Relaxed structures: BiSbTe3

In BiSbTe3, every Te atom was replaced by S or Se. Each began in the structure of BiSbTe3, and the atoms and the lattice relaxed within its symmetry.

BiSbTe3 (C2/m), relaxed in PBE+D3(BJ):
{"group": "C2/m", "cell": {"a": 20.227, "b": 4.328, "c": 7.51, "beta": 97.01}, "sites": [["Bi", "4i", 0.0999, 0, 0.7001], ["Sb", "4i", 0.0986, 0.5, 0.1984], ["Te", "2a", 0, 0, 0], ["Te", "2d", 0, 0.5, 0.5], ["Te", "4i", 0.1847, 0, 0.3858], ["Te", "4i", 0.1852, 0.5, 0.9039]]}

BiSbS3 (C2/m), relaxed in PBE+D3(BJ):
{"group": "C2/m", "cell": {"a": 18.355, "b": 3.946, "c": 6.85, "beta": 97.08}, "sites": [["Bi", "4i", 0.1004, 0, 0.7006], ["S", "2a", 0, 0, 0], ["S", "2d", 0, 0.5, 0.5], ["S", "4i", 0.1789, 0, 0.3802], ["S", "4i", 0.1796, 0.5, 0.9058], ["Sb", "4i", 0.1001, 0.5, 0.1974]]}
